Relaxed structures: MgZnO2

One point defect at a time was put into MgZnO2: O vacancy (next to 4 Zn); Zn-on-Mg antisite (site 2 of 2); Zn vacancy (site 1 of 2). The perfect cell has 32 atoms. Its lattice was held, and the atoms relaxed.

A neutral Zn vacancy (site 1 of 2) in MgZnO2 (P3m1), 32-atom cell, spin-polarized, relaxed in PBEsol (VASP):
{"group": "P3m1", "cell": {"a": 6.528, "c": 10.287}, "sites": [["Mg", "1a", 0, 0, 0.2317], ["Mg", "1b", "1/3", "2/3", 0.9969], ["Mg", "3d", 0.0003, 0.5001, 0.2476], ["Mg", "3d", 0.3362, 0.1681, 0.9961], ["O", "1a", 0, 0, 0.4331], ["O", "1a", 0, 0, 0.9802], ["O", "1b", "1/3", "2/3", 0.19], ["O", "1b", "1/3", "2/3", 0.6929], ["O", "3d", 0.0006, 0.5003, 0.4412], ["O", "3d", 0.0008, 0.5004, 0.9416], ["O", "3d", 0.3402, 0.1701, 0.1911], ["O", "3d", 0.3572, 0.1786, 0.6882], ["Zn", "1b", "1/3", "2/3", 0.4989], ["Zn", "3d", 0.328, 0.164, 0.5001], ["Zn", "3d", 0.5, 0, 0.7501]]}
